Relaxed structures: MgZn6O7

One point defect at a time was put into MgZn6O7: O vacancy (site 2 of 7); O vacancy (site 7 of 7). The perfect cell has 28 atoms. Its lattice was held, and the atoms relaxed.

MgZn6O7 (Cm), relaxed in HSE06:
{"group": "Cm", "cell": {"a": 14.06, "b": 3.234, "c": 7.909, "beta": 111.94}, "sites": [["Mg", "2a", 0.2865, 0, 0.8569], ["O", "2a", 0.0715, 0.5, 0.9641], ["O", "2a", 0.1441, 0, 0.6799], ["O", "2a", 0.2143, 0.5, 0.3934], ["O", "2a", 0.2855, 0, 0.1051], ["O", "2a", 0.3562, 0.5, 0.8222], ["O", "2a", 0.4285, 0, 0.5359], ["O", "2a", 0.4996, 0.5, 0.2495], ["Zn", "2a", 0.0716, 0.5, 0.7134], ["Zn", "2a", 0.1423, 0, 0.4285], ["Zn", "2a", 0.2147, 0.5, 0.1439], ["Zn", "2a", 0.3574, 0.5, 0.573], ["Zn", "2a", 0.4279, 0, 0.2854], ["Zn", "2a", 0.4998, 0.5, 0.9987]]}

MgZn6O7 (Cm), relaxed in PBEsol:
{"group": "Cm", "cell": {"a": 13.994, "b": 3.225, "c": 7.877, "beta": 111.89}, "sites": [["Mg", "2a", 0.2866, 0, 0.8569], ["O", "2a", 0.0719, 0.5, 0.9643], ["O", "2a", 0.1433, 0, 0.6793], ["O", "2a", 0.2141, 0.5, 0.394], ["O", "2a", 0.2854, 0, 0.1063], ["O", "2a", 0.3569, 0.5, 0.8219], ["O", "2a", 0.4283, 0, 0.5354], ["O", "2a", 0.4995, 0.5, 0.249], ["Zn", "2a", 0.0002, 0, 0.9985], ["Zn", "2a", 0.0713, 0.5, 0.7131], ["Zn", "2a", 0.142, 0, 0.4284], ["Zn", "2a", 0.2149, 0.5, 0.1448], ["Zn", "2a", 0.3575, 0.5, 0.5727], ["Zn", "2a", 0.428, 0, 0.2854]]}

MgZn6O7 (Cm), relaxed in r2SCAN+D3(BJ)-ATM:
{"group": "Cm", "cell": {"a": 13.975, "b": 3.217, "c": 7.864, "beta": 111.91}, "sites": [["Mg", "2a", 0.2865, 0, 0.8569], ["O", "2a", 0.0717, 0.5, 0.9641], ["O", "2a", 0.1438, 0, 0.6798], ["O", "2a", 0.2143, 0.5, 0.3937], ["O", "2a", 0.2854, 0, 0.1054], ["O", "2a", 0.3564, 0.5, 0.8221], ["O", "2a", 0.4284, 0, 0.5357], ["O", "2a", 0.4996, 0.5, 0.2493], ["Zn", "2a", 0.0715, 0.5, 0.7132], ["Zn", "2a", 0.1421, 0, 0.4285], ["Zn", "2a", 0.2148, 0.5, 0.1444], ["Zn", "2a", 0.3575, 0.5, 0.5729], ["Zn", "2a", 0.4279, 0, 0.2854], ["Zn", "2a", 0.5, 0.5, 0.9986]]}

A neutral O vacancy (site 2 of 7) in MgZn6O7 (Cm), 28-atom cell, relaxed in HSE06:
27
Lattice="0 -6.4682 0 7.0298 -1.617 0.0025 -2.9573 -3.2341 7.3351" pbc="T T T"
O 5.873 -6.484 0.236
O 5.862 -3.218 0.228
Mg 2.584 -4.849 1.031
Mg 2.539 -1.621 1.112
O 1.487 -6.466 1.288
O 1.471 -3.238 1.284
Zn 5.176 -6.467 2.11
Zn 5.169 -3.236 2.091
O 4.052 -4.852 2.347
O 4.043 -8.085 2.352
Zn 0.742 -6.461 3.137
Zn 0.751 -3.243 3.144
O -0.363 -8.087 3.383
O -0.368 -4.851 3.415
Zn 3.359 -8.072 4.235
Zn 3.377 -4.865 4.21
O 2.223 -6.462 4.458
O 2.244 -3.24 4.46
Zn -1.081 -8.084 5.234
Zn -0.91 -4.854 5.352
O -2.161 -6.437 5.515
O -2.153 -3.268 5.508
Zn 1.395 -9.817 6.262
Zn 1.379 -6.342 6.261
O 0.399 -8.086 6.551
Zn 4.02 -8.08 7.317
Zn 4.055 -4.856 7.319

A neutral O vacancy (site 2 of 7) in MgZn6O7 (Cm), 28-atom cell, relaxed in PBEsol:
27
Lattice="0 -6.4492 0 6.9968 -1.6123 0.0042 -2.9416 -3.2246 7.3072" pbc="T T T"
O 5.827 -6.469 0.23
O 5.812 -3.203 0.218
Mg 2.569 -4.834 1.023
Mg 2.529 -1.618 1.091
O 1.466 -6.447 1.28
O 1.444 -3.229 1.272
Zn 5.159 -6.449 2.112
Zn 5.148 -3.226 2.086
O 4.041 -4.838 2.344
O 4.029 -8.061 2.351
Zn 0.742 -6.443 3.125
Zn 0.754 -3.232 3.133
O -0.358 -8.064 3.37
O -0.36 -4.836 3.413
Zn 3.35 -8.045 4.229
Zn 3.378 -4.855 4.202
O 2.216 -6.44 4.445
O 2.245 -3.234 4.447
Zn -1.075 -8.059 5.214
Zn -0.862 -4.841 5.356
O -2.137 -6.407 5.501
O -2.123 -3.27 5.494
Zn 1.368 -9.812 6.229
Zn 1.348 -6.296 6.227
O 0.41 -8.062 6.513
Zn 3.98 -8.056 7.286
Zn 4.028 -4.842 7.291

A neutral O vacancy (site 2 of 7) in MgZn6O7 (Cm), 28-atom cell, relaxed in r2SCAN:
27
Lattice="0 -6.4491 0 7.0039 -1.6123 0.0033 -2.9456 -3.2246 7.3112" pbc="T T T"
O 5.836 -6.469 0.23
O 5.822 -3.204 0.218
Mg 2.573 -4.834 1.022
Mg 2.529 -1.618 1.1
O 1.475 -6.447 1.28
O 1.453 -3.23 1.272
Zn 5.163 -6.449 2.111
Zn 5.152 -3.226 2.085
O 4.028 -8.061 2.349
O 4.039 -4.838 2.34
Zn 0.742 -6.442 3.126
Zn 0.755 -3.234 3.134
O -0.359 -8.064 3.37
O -0.363 -4.836 3.413
Zn 3.352 -8.045 4.232
Zn 3.379 -4.855 4.201
O 2.216 -6.441 4.447
O 2.245 -3.233 4.45
Zn -1.076 -8.059 5.216
Zn -0.863 -4.84 5.362
O -2.14 -6.407 5.501
O -2.128 -3.269 5.494
Zn 1.368 -9.814 6.236
Zn 1.349 -6.293 6.234
O 0.408 -8.061 6.521
Zn 3.985 -8.056 7.287
Zn 4.034 -4.841 7.292

A neutral O vacancy (site 2 of 7) in MgZn6O7 (Cm), 28-atom cell, relaxed in r2SCAN+D3(BJ)-ATM:
27
Lattice="0 -6.4347 0 6.9876 -1.6087 0.0034 -2.9386 -3.2173 7.2945" pbc="T T T"
O 5.819 -6.455 0.23
O 5.806 -3.195 0.216
Mg 2.567 -4.823 1.019
Mg 2.525 -1.615 1.092
O 1.473 -6.433 1.275
O 1.449 -3.222 1.267
Zn 5.151 -6.435 2.109
Zn 5.14 -3.218 2.081
O 4.017 -8.043 2.344
O 4.029 -4.827 2.334
Zn 0.742 -6.428 3.117
Zn 0.755 -3.226 3.126
O -0.357 -8.046 3.361
O -0.362 -4.825 3.408
Zn 3.343 -8.026 4.224
Zn 3.373 -4.845 4.193
O 2.209 -6.425 4.44
O 2.24 -3.227 4.443
Zn -1.073 -8.04 5.203
Zn -0.854 -4.829 5.354
O -2.133 -6.39 5.489
O -2.12 -3.264 5.481
Zn 1.359 -9.799 6.223
Zn 1.34 -6.273 6.221
O 0.409 -8.043 6.506
Zn 3.972 -8.038 7.27
Zn 4.024 -4.831 7.275

A neutral O vacancy (site 7 of 7) in MgZn6O7 (Cm), 28-atom cell, relaxed in HSE06:
27
Lattice="0 -6.4682 0 7.0298 -1.617 0.0025 -2.9573 -3.2341 7.3351" pbc="T T T"
Zn 0.123 -6.471 0.181
O 5.935 -6.485 0.275
O 5.916 -3.218 0.251
Mg 2.575 -1.653 1.044
Mg 2.594 -4.81 1.058
O 1.48 -3.236 1.309
Zn 5.18 -6.471 2.106
Zn 5.181 -3.229 2.096
O 4.035 -8.081 2.336
O 4.048 -4.853 2.366
Zn 0.764 -6.468 2.923
Zn 0.728 -3.236 3.154
O -0.368 -8.073 3.401
O -0.365 -4.866 3.403
Zn 3.316 -8.078 4.187
Zn 3.341 -4.858 4.237
O 2.177 -6.464 4.385
O 2.218 -3.237 4.46
Zn -1.105 -8.084 5.242
Zn -1.108 -4.853 5.236
O 4.8 -8.084 5.497
O -2.22 -3.235 5.575
Zn 1.487 -6.46 6.242
Zn 1.498 -9.712 6.298
O 0.37 -8.089 6.582
O 0.358 -4.849 6.574
Zn 4.052 -8.083 7.334

A neutral O vacancy (site 7 of 7) in MgZn6O7 (Cm), 28-atom cell, relaxed in PBEsol:
27
Lattice="0 -6.4492 0 6.9968 -1.6123 0.0042 -2.9416 -3.2246 7.3072" pbc="T T T"
Zn 0.137 -6.454 0.212
O 5.888 -3.201 0.246
O 5.913 -6.473 0.277
Mg 2.547 -1.637 1.042
Mg 2.57 -4.806 1.061
O 1.456 -3.227 1.308
Zn 5.158 -6.451 2.101
Zn 5.154 -3.219 2.088
O 4.02 -8.055 2.331
O 4.036 -4.84 2.37
Zn 0.761 -6.45 2.878
Zn 0.721 -3.226 3.147
O -0.364 -8.043 3.386
O -0.357 -4.858 3.389
Zn 3.3 -8.052 4.172
Zn 3.332 -4.846 4.235
O 2.16 -6.444 4.35
O 2.213 -3.229 4.442
Zn -1.096 -8.061 5.221
Zn -1.101 -4.838 5.213
O 4.779 -8.061 5.478
O -2.206 -3.226 5.574
Zn 1.482 -6.439 6.207
Zn 1.498 -9.686 6.274
O 0.36 -4.834 6.543
O 0.376 -8.066 6.552
Zn 4.027 -8.058 7.306

A neutral O vacancy (site 7 of 7) in MgZn6O7 (Cm), 28-atom cell, relaxed in r2SCAN:
27
Lattice="0 -6.4491 0 7.0039 -1.6123 0.0033 -2.9456 -3.2246 7.3112" pbc="T T T"
Zn 0.146 -6.454 0.217
O 5.893 -3.2 0.246
O 5.919 -6.474 0.277
Mg 2.554 -1.644 1.041
Mg 2.577 -4.799 1.06
O 1.463 -3.227 1.307
Zn 5.162 -6.451 2.102
Zn 5.159 -3.219 2.088
O 4.018 -8.055 2.328
O 4.035 -4.839 2.367
Zn 0.767 -6.45 2.87
Zn 0.72 -3.227 3.149
O -0.366 -8.043 3.388
O -0.359 -4.859 3.391
Zn 3.302 -8.052 4.174
Zn 3.334 -4.846 4.238
O 2.159 -6.443 4.353
O 2.213 -3.228 4.445
Zn -1.097 -8.06 5.224
Zn -1.102 -4.839 5.215
O 4.782 -8.061 5.479
O -2.21 -3.226 5.576
Zn 1.483 -6.438 6.21
Zn 1.499 -9.687 6.278
O 0.374 -8.066 6.562
O 0.357 -4.834 6.552
Zn 4.029 -8.058 7.309

A neutral O vacancy (site 7 of 7) in MgZn6O7 (Cm), 28-atom cell, relaxed in r2SCAN+D3(BJ)-ATM:
27
Lattice="0 -6.4347 0 6.9876 -1.6087 0.0034 -2.9386 -3.2173 7.2945" pbc="T T T"
Zn 0.153 -6.439 0.222
O 5.881 -3.191 0.244
O 5.907 -6.462 0.277
Mg 2.544 -1.637 1.039
Mg 2.568 -4.791 1.059
O 1.459 -3.22 1.304
Zn 5.149 -6.437 2.097
Zn 5.145 -3.211 2.082
O 4.007 -8.036 2.322
O 4.024 -4.829 2.362
Zn 0.768 -6.436 2.856
Zn 0.718 -3.219 3.142
O -0.364 -8.023 3.379
O -0.357 -4.85 3.382
Zn 3.293 -8.033 4.165
Zn 3.327 -4.836 4.231
O 2.152 -6.429 4.341
O 2.207 -3.222 4.435
Zn -1.093 -8.041 5.211
Zn -1.099 -4.829 5.202
O 4.77 -8.043 5.466
O -2.203 -3.219 5.566
Zn 1.479 -6.423 6.196
Zn 1.497 -9.666 6.265
O 0.374 -8.049 6.548
O 0.355 -4.823 6.538
Zn 4.019 -8.039 7.292
